Relaxed structures: ScBiMn2O6

A uniaxial stress strained ScBiMn2O6 along [0001]. Positive strain is tensile. The atoms and the rest of the lattice relaxed, so that the only stress is the imposed one.

ScBiMn2O6 (R3), +1.2% uniaxial strain along [0001], spin-polarized, relaxed in PBEsol (VASP):
{"group": "R3", "cell": {"a": 5.317, "c": 13.996}, "sites": [["Bi", "3a", 0, 0, 0.5064], ["Mn", "3a", 0, 0, 0.2883], ["Mn", "3a", 0, 0, 0.7811], ["O", "9b", 0.0098, 0.5772, 0.5491], ["O", "9b", 0.0236, 0.3842, 0.0437], ["Sc", "3a", 0, 0, 0.992]]}

ScBiMn2O6 (R3), +2.4% uniaxial strain along [0001], spin-polarized, relaxed in PBEsol (VASP):
{"group": "R3", "cell": {"a": 5.302, "c": 14.162}, "sites": [["Bi", "3a", 0, 0, 0.4949], ["Mn", "3a", 0, 0, 0.2188], ["Mn", "3a", 0, 0, 0.7112], ["O", "9b", 0.0503, 0.3573, 0.2897], ["O", "9b", 0.0988, 0.7567, 0.7836], ["Sc", "3a", 0, 0, 0.009]]}

ScBiMn2O6 (R3), +3.6% uniaxial strain along [0001], spin-polarized, relaxed in PBEsol (VASP):
{"group": "R3", "cell": {"a": 5.287, "c": 14.328}, "sites": [["Bi", "3a", 0, 0, 0.4962], ["Mn", "3a", 0, 0, 0.2188], ["Mn", "3a", 0, 0, 0.7108], ["O", "9b", 0.0498, 0.3576, 0.2898], ["O", "9b", 0.0981, 0.757, 0.7829], ["Sc", "3a", 0, 0, 0.01]]}

ScBiMn2O6 (R3), +3.6% uniaxial strain along [0001], other dimensions held, spin-polarized, relaxed in PBEsol (VASP):
{"group": "R3", "cell": {"a": 5.333, "c": 14.328}, "sites": [["Bi", "3a", 0, 0, 0.4968], ["Mn", "3a", 0, 0, 0.2192], ["Mn", "3a", 0, 0, 0.711], ["O", "9b", 0.0502, 0.359, 0.2897], ["O", "9b", 0.0966, 0.7554, 0.7824], ["Sc", "3a", 0, 0, 0.0103]]}
